Crystal record: La2Ni4GeSb3 (P-4m2)

The starting structure is a calculated one from the Alexandria database (agm004510322).

How was it computed?
The geometry is from r2SCAN (our DFT code, 500 eV cutoff) under symmetry constraints. Single-point runs followed with the hybrid HSE06 (our DFT code). Values from PBEsol (our DFT code) and the machine-learned potential SevenNet-0 follow a separate relaxation.

Computing times, on virtual CPUs of a shared AMD EPYC server
Method | k-points | One run
r2SCAN (our DFT code) | 7×7×3 | 64 s on 1 CPU
r2SCAN (VASP) | 7×7×3 | not given
PBEsol (our DFT code) | 7×7×3 | 28 s on 1 CPU
r2SCAN+SOC (VASP) | 7×7×3 | not given
revTPSS (VASP) | 7×7×3 | not given
mBEEF (VASP) | 7×7×3 | not given
HSE06 (our DFT code) | 7×7×3 | 69 s on 6 CPUs
HSE06 (VASP) | 8×8×4 | not given
SevenNet-0 | n/a | under 1 s on 1 CPU
One run is the wall time to compute the 10-atom cell from scratch, at fixed geometry with those k-points, plus any analysis of its bands, orbitals and charges, which differs between methods. HSE06 (VASP) takes its exact exchange from every second k-point along each axis.

The properties listed below are for a state with no moment on Ni. HSE06 tends to make a metal's bands too wide and its moments too large, so a GGA is often nearer to measurement. The density of states is a broadened average over interpolated bands, and can be 20% or more from the value at the Fermi level itself.

What does the calculation predict?
Formation energy (eV/atom): r2SCAN gives −0.749, PBEsol gives −0.750, SevenNet-0 gives −0.735
Volume per atom (Å³): r2SCAN gives 19.40, PBEsol gives 18.86, SevenNet-0 gives 19.62
Density of states at E_F (states/eV per atom): r2SCAN gives 0.47, HSE06 gives 0.37, PBEsol gives 0.47

It has no band gap in r2SCAN. It has none in HSE06 either. With 10×10×4 k-points in place of 7×7×3, r2SCAN gives a density of states at E_F of 0.52 states/eV per atom.

What is known of its stability?
At 0 K, SevenNet-0 finds it unstable, with imaginary vibration at the zone centre (down to 31i cm⁻¹).

Where are the atoms?
Tetragonal, P-4m2 (No. 115), with a = 4.412 Å, c = 9.966 Å
Ni 1a (0, 0, 0), 1b (1/2, 1/2, 0), 2g (1/2, 0, 0.385)
Ge 1c (1/2, 1/2, 1/2)
Sb 1d (0, 0, 1/2), 2g (1/2, 0, 0.129)
La 2g (0, 1/2, 0.249)